Trigonal AuAlBr4 from first principles

AuAlBr4 was modelled from AuAlI4 (R-3m; itself made from PbI2 by substitution) by replacing I by Br.

Method
The geometry is from PBE+D3(BJ) (our DFT code, 420 eV cutoff) under symmetry constraints.

Computing times, on virtual CPUs of a shared Intel Xeon (Granite Rapids) server
Method | k-points | One run
PBE+D3(BJ) (our DFT code) | 13×13×13 | 2.2 min on 2 CPUs
r2SCAN+D3(BJ)-ATM+SOC (our DFT code) | 13×13×13 | 6.1 min on 4 CPUs
One run is the wall time to compute the 6-atom cell from scratch, at fixed geometry with those k-points, plus any analysis of its bands, orbitals and charges, which differs between methods.

A machine-learned potential finds that this structure, once disturbed, distorts and gains at least 256 meV per atom. The density of states is a broadened average over interpolated bands, and can be 20% or more from the value at the Fermi level itself. The formation energy's elemental references include the Br2 molecule.

Structure
The crystal is trigonal (R-3m). Its primitive cell in POSCAR format:
AuAlBr4
1.0
-3.8759 0 0
1.938 -3.3567 0
1.938 1.1189 11.572
Al Br Au
1 4 1
Direct
0 0.5 0.5
0.7508 0.8754 0.6263
0.2492 0.1246 0.3737
0.4269 0.7135 0.1404
0.5731 0.2865 0.8596
0 0 0

Properties
Formation energy (eV/atom): PBE+D3(BJ) gives −0.495
Volume per atom (Å³): PBE+D3(BJ) gives 25.09
Density of states at E_F (states/eV per atom): PBE+D3(BJ) gives 0.93

It has no band gap in PBE+D3(BJ), and the states at the Fermi level are mainly Br p and Au d. Local-orbital LDA in the program SIESTA disagrees on the formation energy, giving −0.719 eV/atom.